Relaxed structures: ScIn2AlN4

In ScIn2AlN4, a fraction x of the In atoms was replaced by Ga. Every composition used one cell of 8 atoms with 2 of these sites, and the atoms and the lattice relaxed.

ScInGaAlN4 (P2/m), relaxed in PBEsol (VASP):
{"group": "P2/m", "cell": {"a": 5.29, "b": 3.1, "c": 5.349, "beta": 109.09}, "sites": [["Al", "1e", 0.5, 0.5, 0], ["Ga", "1a", 0, 0, 0], ["In", "1f", 0, 0.5, 0.5], ["N", "2m", 0.265, 0, 0.7791], ["N", "2n", 0.2559, 0.5, 0.2337], ["Sc", "1g", 0.5, 0, 0.5]]}
